Relaxed structures: Mo2CrRuN4

Films of Mo2CrRuN4 with (10-10) faces were cut to different thicknesses. Each has the bulk's composition, and bare surfaces. The in-plane lattice was held at the bulk's, and all atoms relaxed.

Mo2CrRuN4 (P-3m1), relaxed in PBEsol:
{"group": "P-3m1", "cell": {"a": 2.811, "c": 10.893}, "sites": [["Cr", "1a", 0, 0, 0], ["Mo", "2c", 0, 0, 0.2424], ["N", "2d", "1/3", "2/3", 0.1156], ["N", "2d", "1/3", "2/3", 0.3643], ["Ru", "1b", 0, 0, 0.5]]}

The (10-10) surface of Mo2CrRuN4 (P-3m1), 4.9 Å film, relaxed in PBEsol:
16
Lattice="2.8115 0 0 0 10.8927 0 0 0 17.0576" pbc="T T F"
N 0 4.607 6.537
N 0 1.7 6.569
Mo 1.406 3.16 7.044
Ru 1.406 5.794 7.398
Cr 1.406 0.714 7.557
N 0 10.162 7.556
Mo 1.406 8.662 7.809
N 0 7.191 8.019
N 1.406 3.702 9.039
Mo 0 2.231 9.249
N 1.406 0.731 9.501
Cr 0 10.179 9.501
Ru 0 5.099 9.66
Mo 0 7.732 10.014
N 1.406 6.286 10.52
N 1.406 9.193 10.489

The (10-10) surface of Mo2CrRuN4 (P-3m1), 4.9 Å film, relaxed in r2SCAN:
16
Lattice="2.8361 0 0 0 10.9138 0 0 0 17.0576" pbc="T T F"
N 0 1.708 6.536
N 0 4.622 6.543
Mo 1.418 3.162 7.036
Ru 1.418 5.804 7.397
Cr 1.418 0.735 7.543
N 0 10.186 7.566
Mo 1.418 8.684 7.817
N 0 7.224 8.013
N 1.418 3.689 9.045
Mo 0 2.23 9.241
N 1.418 0.728 9.492
Cr 0 10.179 9.514
Ru 0 5.11 9.661
Mo 0 7.751 10.022
N 1.418 6.292 10.514
N 1.418 9.206 10.522

The (10-10) surface of Mo2CrRuN4 (P-3m1), 7.3 Å film, spin-polarized, relaxed in PBEsol (doubtful):
24
Lattice="2.8115 0 0 0 10.8927 0 0 0 19.4922" pbc="T T F"
N 0 1.512 6.816
N 0 4.235 6.797
Mo 1.406 8.543 7.089
Ru 1.406 5.628 7.347
Cr 1.406 0.336 7.446
Mo 1.406 2.896 7.507
N 0 7.186 7.645
N 0 9.807 7.96
N 1.406 1.368 9.122
N 1.406 3.95 9.28
Mo 0 8.256 9.45
Cr 0 0 9.746
Ru 0 5.446 9.746
Mo 0 2.637 10.042
N 1.406 6.943 10.212
N 1.406 9.525 10.37
N 0 1.086 11.532
N 0 3.707 11.847
Mo 1.406 7.997 11.985
Cr 1.406 10.557 12.046
Ru 1.406 5.265 12.145
Mo 1.406 2.35 12.403
N 0 6.658 12.695
N 0 9.381 12.676

The (10-10) surface of Mo2CrRuN4 (P-3m1), 7.3 Å film, spin-polarized, relaxed in r2SCAN (doubtful):
24
Lattice="2.8361 0 0 0 10.9138 0 0 0 19.4922" pbc="T T F"
N 0 1.629 6.66
N 0 4.305 6.79
Mo 1.418 8.609 7.111
Cr 1.418 0.384 7.171
Ru 1.418 5.71 7.338
Mo 1.418 2.96 7.462
N 0 7.261 7.683
N 0 9.883 7.95
N 1.418 1.332 9.014
N 1.418 3.929 9.293
Mo 0 8.319 9.489
Cr 0 0 9.746
Ru 0 5.457 9.746
Mo 0 2.595 10.003
N 1.418 6.985 10.199
N 1.418 9.582 10.478
N 0 1.031 11.542
N 0 3.652 11.81
Mo 1.418 7.953 12.03
Ru 1.418 5.203 12.155
Cr 1.418 10.53 12.321
Mo 1.418 2.304 12.382
N 0 6.608 12.702
N 0 9.285 12.832

The (10-10) surface of Mo2CrRuN4 (P-3m1), 9.7 Å film, spin-polarized, relaxed in PBEsol (doubtful):
32
Lattice="2.8115 0 0 0 10.8927 0 0 0 21.9268" pbc="T T F"
N 0 1.648 6.823
N 0 4.373 6.767
Mo 1.406 8.666 7.069
Ru 1.406 5.76 7.307
Cr 1.406 0.47 7.489
Mo 1.406 3.035 7.494
N 0 7.314 7.642
N 0 9.954 7.907
N 1.406 1.504 9.118
N 1.406 4.087 9.269
Mo 0 8.418 9.421
Cr 0 0.13 9.671
Ru 0 5.542 9.73
Mo 0 2.745 10.038
N 1.406 7.098 10.141
N 1.406 9.715 10.412
N 0 1.178 11.515
N 0 3.795 11.786
Mo 1.406 8.148 11.888
Ru 1.406 5.351 12.197
Cr 1.406 10.763 12.256
Mo 1.406 2.475 12.506
N 0 6.806 12.658
N 0 9.389 12.809
N 1.406 0.938 14.02
N 1.406 3.579 14.285
Mo 0 7.858 14.433
Cr 0 10.423 14.438
Ru 0 5.133 14.62
Mo 0 2.227 14.858
N 1.406 9.245 15.103
N 1.406 6.52 15.16

The (10-10) surface of Mo2CrRuN4 (P-3m1), 9.7 Å film, spin-polarized, relaxed in r2SCAN (doubtful):
32
Lattice="2.8361 0 0 0 10.9138 0 0 0 21.9268" pbc="T T F"
N 0 1.805 6.63
N 0 4.474 6.752
Mo 1.418 8.773 7.046
Cr 1.418 0.565 7.123
Ru 1.418 5.874 7.278
Mo 1.418 3.135 7.446
N 0 7.423 7.624
N 0 10.043 7.885
N 1.418 1.494 8.981
N 1.418 4.091 9.281
Mo 0 8.475 9.424
Cr 0 0.145 9.678
Ru 0 5.59 9.73
Mo 0 2.733 9.993
N 1.418 7.152 10.146
N 1.418 9.737 10.426
N 0 1.177 11.5
N 0 3.762 11.78
Mo 1.418 8.181 11.934
Ru 1.418 5.324 12.197
Cr 1.418 10.768 12.249
Mo 1.418 2.439 12.502
N 0 6.823 12.646
N 0 9.42 12.946
N 1.418 0.871 14.042
N 1.418 3.491 14.303
Mo 0 7.779 14.48
Ru 0 5.04 14.649
Cr 0 10.349 14.803
Mo 0 2.141 14.881
N 1.418 6.44 15.175
N 1.418 9.109 15.297

The (10-10) surface of Mo2CrRuN4 (P-3m1), 12.2 Å film, spin-polarized, relaxed in PBEsol (doubtful):
40
Lattice="2.8115 0 0 0 10.8927 0 0 0 24.3613" pbc="T T F"
N 0 1.777 6.799
N 0 4.503 6.751
Mo 1.406 8.805 7.049
Ru 1.406 5.901 7.276
Cr 1.406 0.603 7.442
Mo 1.406 3.168 7.479
N 0 7.451 7.618
N 0 10.082 7.912
N 1.406 1.632 9.098
N 1.406 4.223 9.251
Mo 0 8.54 9.409
Cr 0 0.265 9.699
Ru 0 5.703 9.688
Mo 0 2.884 10.014
N 1.406 7.22 10.143
N 1.406 9.829 10.394
N 0 1.326 11.485
N 0 3.935 11.765
Mo 1.406 8.307 11.885
Cr 1.406 0 12.181
Ru 1.406 5.446 12.181
Mo 1.406 2.586 12.477
N 0 6.957 12.597
N 0 9.566 12.876
N 1.406 1.064 13.967
N 1.406 3.672 14.218
Mo 0 8.009 14.348
Ru 0 5.19 14.673
Cr 0 10.628 14.662
Mo 0 2.353 14.952
N 1.406 6.67 15.111
N 1.406 9.261 15.264
N 0 0.811 16.449
N 0 3.442 16.744
Mo 1.406 7.725 16.882
Cr 1.406 10.29 16.919
Ru 1.406 4.992 17.085
Mo 1.406 2.088 17.312
N 0 6.39 17.61
N 0 9.116 17.563
